Au2CS3 (P21/m)

This crystal was derived from Ag2CO3 (P21/m) by replacing O by S, then replacing Ag by Au.

Structure relaxed by r2SCAN+D3(BJ) in our DFT code. Relaxed separately: the hybrid HSE06+D3(BJ) (our DFT code) and rVV10 (our DFT code).

Computing times, on virtual CPUs of a shared AMD EPYC server
Method | k-points | One run
r2SCAN+D3(BJ) (our DFT code) | 7×3×6 | 2 min on 1 CPU
rVV10 (our DFT code) | 7×3×6 | 76 s on 1 CPU
HISS (our DFT code) | 4×2×3 | 2.2 min on 1 CPU
HSE06+D3(BJ) (our DFT code) | 4×2×3 | 1.9 min on 1 CPU
One run is the wall time to compute the 12-atom cell from scratch, at fixed geometry with those k-points, plus any analysis of its bands, orbitals and charges, which differs between methods. Semilocal runs correct the energies, forces and stresses of HSE06+D3(BJ) (our DFT code) for a coarse k-mesh, and a single run's time leaves them out.

The cell's proportions changed by 25% as it relaxed. The formation energy's elemental references include diamond-cubic C and the S8 molecule. HSE06+D3(BJ) (our DFT code): In tests on layered crystals, this functional made a layer's own lattice about 1% too small, and put the layers about 3% too close. The HSE06+D3(BJ) k-mesh is coarse, which can put its gap about 0.05 eV off.

The crystal is monoclinic (P21/m). Its primitive cell in extended XYZ format, in Å:
12
Lattice="3.7294 0 -0.0792 0 10.7481 0 -0.3146 0 6.1303" pbc="T T T"
C 3.008 8.061 4.596
C 0.407 2.687 1.455
S 0.455 8.061 0.044
S 2.959 2.687 6.007
S 0.794 1.281 2.329
S 2.621 9.467 3.722
S 2.621 6.655 3.722
S 0.794 4.093 2.329
Au 0.454 6.042 1.156
Au 2.961 4.706 4.895
Au 2.961 0.668 4.895
Au 0.454 10.08 1.156

Property | r2SCAN+D3(BJ) | HSE06+D3(BJ) | rVV10
Band gap (eV) | 0.22 | 0.47 | 0.11
Formation energy (eV/atom) | 0.100 | 0.153 | 0.081
Volume per atom (Å³) | 20.45 | 19.71 | 21.25
Bulk modulus (GPa) | n/a | n/a | 31

VdW-DF2 in the program VASP disagrees on the volume per atom, giving 24.20 Å³. The hybrid HISS in our DFT code disagrees on the band gap, giving 0.88 eV. r2SCAN in our DFT code has no result, as its electronic state failed the program's own checks.

At 0 K, r2SCAN+D3(BJ) finds no imaginary vibration at the zone centre. In r2SCAN+D3(BJ) it is unstable against its elements.